Relaxed structures: CuInPCl

Biaxial strain was applied to CuInPCl in the (001) plane. Positive strain is tensile. Indices refer to the conventional cell of the ordered crystal (I212121). The atoms and the rest of the lattice relaxed, so that the only stress is the imposed one.

CuInPCl (I212121), relaxed in PBEsol (Quantum ESPRESSO) (doubtful):
{"group": "I2_12_12_1", "cell": {"a": 5.68, "b": 5.943, "c": 10.733}, "sites": [["Cl", "4b", 0.25, 0.4812, 0.5], ["Cu", "4c", 0, 0.25, 0.361], ["In", "4c", 0, 0.25, 0.838], ["P", "4a", 0.1952, 0, 0.25]]}

CuInPCl (I212121), -1% biaxial strain in the (001) plane, relaxed in PBEsol (Quantum ESPRESSO) (doubtful):
{"group": "I2_12_12_1", "cell": {"a": 5.624, "b": 5.883, "c": 10.879}, "sites": [["Cl", "4b", 0.25, 0.481, 0.5], ["Cu", "4c", 0, 0.25, 0.3628], ["In", "4c", 0, 0.25, 0.8377], ["P", "4a", 0.1926, 0, 0.25]]}

CuInPCl (I212121), +1% biaxial strain in the (001) plane, relaxed in PBEsol (Quantum ESPRESSO) (doubtful):
{"group": "I2_12_12_1", "cell": {"a": 5.738, "b": 6.002, "c": 10.57}, "sites": [["Cl", "4b", 0.25, 0.4816, 0.5], ["Cu", "4c", 0, 0.25, 0.3592], ["In", "4c", 0, 0.25, 0.8385], ["P", "4a", 0.1977, 0, 0.25]]}

CuInPCl (I212121), +2% biaxial strain in the (001) plane, relaxed in PBEsol (Quantum ESPRESSO) (doubtful):
{"group": "I2_12_12_1", "cell": {"a": 5.794, "b": 6.062, "c": 10.399}, "sites": [["Cl", "4b", 0.25, 0.4822, 0.5], ["Cu", "4c", 0, 0.25, 0.3577], ["In", "4c", 0, 0.25, 0.8387], ["P", "4a", 0.1999, 0, 0.25]]}

CuInPCl (I212121), +2% biaxial strain in the (001) plane, other dimensions held, relaxed in PBEsol (Quantum ESPRESSO) (doubtful):
{"group": "I2_12_12_1", "cell": {"a": 5.794, "b": 6.062, "c": 10.731}, "sites": [["Cl", "4b", 0.25, 0.4857, 0.5], ["Cu", "4c", 0, 0.25, 0.3542], ["In", "4c", 0, 0.25, 0.8395], ["P", "4a", 0.2008, 0, 0.25]]}
